Relaxed structures: HgCdSeTe

One point defect at a time was put into HgCdSeTe: Hg-on-Se antisite; Te vacancy; Se-on-Te antisite. The perfect cell has 28 atoms. Its lattice was held, and the atoms relaxed.

A neutral Hg-on-Se antisite in HgCdSeTe (R3m), 28-atom cell, relaxed in PBE (VASP):
{"group": "R3", "cell": {"a": 12.048, "c": 22.277}, "sites": [["Cd", "3a", 0, 0, 0.934], ["Cd", "9b", 0.0456, 0.8067, 0.5984], ["Cd", "9b", 0.1295, 0.4104, 0.935], ["Hg", "3a", 0, 0, 0.2986], ["Hg", "3a", 0, 0, 0.4526], ["Hg", "9b", 0.0517, 0.8172, 0.0902], ["Hg", "9b", 0.1413, 0.4357, 0.4199], ["Se", "9b", 0.042, 0.8086, 0.969], ["Se", "9b", 0.1456, 0.435, 0.2994], ["Te", "3a", 0, 0, 0.8051], ["Te", "9b", 0.0521, 0.8032, 0.4691], ["Te", "9b", 0.1442, 0.4264, 0.8055]]}

A neutral Te vacancy in HgCdSeTe (R3m), 28-atom cell, relaxed in PBE (VASP):
{"group": "R3", "cell": {"a": 12.048, "c": 22.277}, "sites": [["Cd", "3a", 0, 0, 0.2464], ["Cd", "9b", 0.051, 0.8132, 0.8805], ["Cd", "9b", 0.1376, 0.4259, 0.2176], ["Hg", "3a", 0, 0, 0.7077], ["Hg", "9b", 0.0635, 0.8155, 0.3836], ["Hg", "9b", 0.1622, 0.0306, 0.0429], ["Se", "3a", 0, 0, 0.5842], ["Se", "9b", 0.0483, 0.8082, 0.2566], ["Se", "9b", 0.1494, 0.433, 0.5866], ["Te", "9b", 0.0713, 0.8154, 0.7517], ["Te", "9b", 0.1373, 0.4064, 0.0876]]}

A neutral Se-on-Te antisite in HgCdSeTe (R3m), 28-atom cell, relaxed in PBE (VASP):
{"group": "R3", "cell": {"a": 12.048, "c": 22.277}, "sites": [["Cd", "3a", 0, 0, 0.2131], ["Cd", "9b", 0.0469, 0.8091, 0.8862], ["Cd", "9b", 0.1413, 0.4287, 0.2203], ["Hg", "3a", 0, 0, 0.7105], ["Hg", "9b", 0.0515, 0.8138, 0.3748], ["Hg", "9b", 0.1499, 0.4376, 0.7119], ["Se", "3a", 0, 0, 0.0902], ["Se", "3a", 0, 0, 0.5882], ["Se", "9b", 0.0479, 0.8114, 0.2529], ["Se", "9b", 0.1442, 0.4306, 0.5892], ["Te", "9b", 0.0484, 0.8079, 0.7567], ["Te", "9b", 0.1438, 0.4259, 0.0906]]}
